Crystal record: InAlAsBi (Pm)

This crystal was modelled from InAlAsSb (Pm; itself made from InSb by substitution) by replacing Sb by Bi.

Method
Structure relaxed by PBE in a DFT program. Relaxed separately: the machine-learned potential SevenNet-0 and r2SCAN.

Computing times, on virtual CPUs of a shared Intel Xeon (Granite Rapids) server
Method | k-points | One run
PBE | 4×6×3 | 83 s on 1 CPU
r2SCAN | 4×6×3 | 46 s on 1 CPU
SevenNet-0 | n/a | under 1 s on 1 CPU
One run is the wall time to compute the 8-atom cell from scratch, at fixed geometry with those k-points, plus any analysis of its bands, orbitals and charges, which differs between methods.

Properties
Formation energy (eV/atom): PBE gives −0.103, SevenNet-0 gives −0.125, r2SCAN gives −0.211
Volume per atom (Å³): PBE gives 31.12, SevenNet-0 gives 31.04, r2SCAN gives 30.06
Bulk modulus (GPa): PBE gives 43, SevenNet-0 gives 42, r2SCAN gives 50
Shear modulus (GPa): PBE gives 22, SevenNet-0 gives 13, r2SCAN gives 26
Debye temperature from elasticity (K): PBE gives 206, SevenNet-0 gives 158, r2SCAN gives 225
Highest TO phonon at Γ (cm⁻¹): PBE gives 303, SevenNet-0 gives 285, r2SCAN gives 321

It has no band gap in PBE.

Stability
At 0 K, PBE finds no imaginary vibration at the zone centre.

Structure
data_InAlAsBi
_symmetry_space_group_name_H-M 'Pm'
_symmetry_Int_Tables_number 6
_cell_length_a 6.309
_cell_length_b 4.435
_cell_length_c 8.898
_cell_angle_alpha 90
_cell_angle_beta 90.1
_cell_angle_gamma 90
loop_
_atom_site_label
_atom_site_fract_x
_atom_site_fract_y
_atom_site_fract_z
Al1 0.5247 0.5 0.2598
Al2 0.9712 0 0.4958
As1 0.7342 0 0.2648
As2 0.767 0 0.7387
In1 0.9784 0 0.0079
In2 0.5227 0.5 0.7373
Bi1 0.2724 0.5 0.0096
Bi2 0.2294 0.5 0.4861